Relaxed structures: PdNiSi2

In PdNiSi2, every Si atom was replaced by Ge or Sn. Each began in the structure of PdNiSi2, and the atoms and the lattice relaxed within its symmetry.

PdNiSn2 (P21/m), relaxed in PBEsol (VASP):
{"group": "P2_1/m", "cell": {"a": 5.927, "b": 3.86, "c": 6.195, "beta": 90.17}, "sites": [["Ni", "2e", 0.4862, 0.75, 0.3083], ["Pd", "2e", 0.0074, 0.25, 0.8109], ["Sn", "2e", 0.209, 0.25, 0.4077], ["Sn", "2e", 0.3208, 0.75, 0.8985]]}

PdNiGe2 (P21/m), held on the lattice of PdNiSi2, relaxed in PBEsol (VASP):
{"group": "P2_1/m", "cell": {"a": 5.352, "b": 3.39, "c": 5.836, "beta": 90.44}, "sites": [["Ge", "2e", 0.2026, 0.75, 0.5801], ["Ge", "2e", 0.3357, 0.25, 0.0875], ["Ni", "2e", 0.4888, 0.25, 0.6856], ["Pd", "2e", 0.007, 0.75, 0.1898]]}
